Relaxed structures: LiC12

In a sheet of LiC12, every Li atom was replaced by Na, Mg or In. Each began in the structure of LiC12, and the atoms and the in-plane lattice relaxed within its symmetry.

A sheet of LiC12, relaxed in r2SCAN (VASP):
13
Lattice="4.2826 0 0 -2.1413 3.7089 0 0 0 16.7231" pbc="T T F"
C 1.427 0 6.491
C 2.855 0 6.491
C -0.714 1.236 6.491
C 0.714 1.236 6.491
C -1.428 2.473 6.491
C 1.428 2.473 6.491
Li 0 0 8.362
C 1.427 0 10.232
C 2.855 0 10.232
C -0.714 1.236 10.232
C 0.714 1.236 10.232
C -1.428 2.473 10.232
C 1.428 2.473 10.232

A sheet of LiC12, relaxed in PBEsol (GPAW):
13
Lattice="4.2863 0 0 -2.1432 3.7121 0 0 0 16.7231" pbc="T T F"
C 1.429 0 6.473
C 2.858 0 6.473
C -0.714 1.237 6.473
C 0.714 1.237 6.473
C -1.429 2.475 6.473
C 1.429 2.475 6.473
Li 0 0 8.362
C 1.429 0 10.251
C 2.858 0 10.251
C -0.714 1.237 10.251
C 0.714 1.237 10.251
C -1.429 2.475 10.251
C 1.429 2.475 10.251

A sheet of NaC12, relaxed in r2SCAN (VASP):
13
Lattice="4.2878 0 0 -2.1439 3.7134 0 0 0 16.8653" pbc="T T F"
C 1.43 0 6.194
C 2.858 0 6.194
C -0.715 1.238 6.194
C 0.715 1.238 6.194
C -1.429 2.475 6.194
C 1.429 2.475 6.194
Na 0 0 8.433
C 1.43 0 10.672
C 2.858 0 10.672
C -0.715 1.238 10.672
C 0.715 1.238 10.672
C -1.429 2.475 10.672
C 1.429 2.475 10.672

A sheet of NaC12, relaxed in PBEsol (GPAW):
13
Lattice="4.2908 0 0 -2.1454 3.7159 0 0 0 16.8653" pbc="T T F"
C 1.43 0 6.173
C 2.86 0 6.173
C -0.715 1.239 6.173
C 0.715 1.239 6.173
C -1.43 2.477 6.173
C 1.43 2.477 6.173
Na 0 0 8.433
C 1.43 0 10.692
C 2.86 0 10.692
C -0.715 1.239 10.692
C 0.715 1.239 10.692
C -1.43 2.477 10.692
C 1.43 2.477 10.692

A sheet of InC12, unstable to distortion according to a learned potential, relaxed in r2SCAN (VASP) (doubtful):
13
Lattice="4.2529 0 0 -2.1265 3.6831 0 0 0 16.7803" pbc="T T F"
C 1.418 0 5.038
C 2.835 0 5.038
C -0.709 1.228 5.038
C 0.709 1.228 5.038
C -1.418 2.456 5.038
C 1.418 2.456 5.038
In 0 0 8.39
C 1.418 0 11.743
C 2.835 0 11.743
C -0.709 1.228 11.743
C 0.709 1.228 11.743
C -1.418 2.456 11.743
C 1.418 2.456 11.743

A sheet of InC12, unstable to distortion according to a learned potential, relaxed in PBEsol (GPAW):
13
Lattice="4.2584 0 0 -2.1292 3.6879 0 0 0 16.7803" pbc="T T F"
C 1.419 0 5.211
C 2.839 0 5.211
C -0.71 1.229 5.211
C 0.71 1.229 5.211
C -1.42 2.459 5.211
C 1.42 2.459 5.211
In 0 0 8.39
C 1.419 0 11.569
C 2.839 0 11.569
C -0.71 1.229 11.569
C 0.71 1.229 11.569
C -1.42 2.459 11.569
C 1.42 2.459 11.569

A sheet of InC12, held on the lattice of LiC12, relaxed in r2SCAN (VASP):
13
Lattice="4.2827 0 0 -2.1413 3.7089 0 0 0 16.7231" pbc="T T F"
C 1.427 0 4.979
C 2.855 0 4.979
C -0.714 1.236 4.979
C 0.714 1.236 4.979
C -1.428 2.473 4.979
C 1.428 2.473 4.979
In 0 0 8.362
C 1.427 0 11.744
C 2.855 0 11.744
C -0.714 1.236 11.744
C 0.714 1.236 11.744
C -1.428 2.473 11.744
C 1.428 2.473 11.744

A sheet of InC12, held on the lattice of LiC12, relaxed in PBEsol (GPAW):
13
Lattice="4.2863 0 0 -2.1432 3.7121 0 0 0 16.7231" pbc="T T F"
C 1.429 0 5.246
C 2.858 0 5.246
C -0.714 1.237 5.246
C 0.714 1.237 5.246
C -1.429 2.475 5.246
C 1.429 2.475 5.246
In 0 0 8.362
C 1.429 0 11.477
C 2.858 0 11.477
C -0.714 1.237 11.477
C 0.714 1.237 11.477
C -1.429 2.475 11.477
C 1.429 2.475 11.477
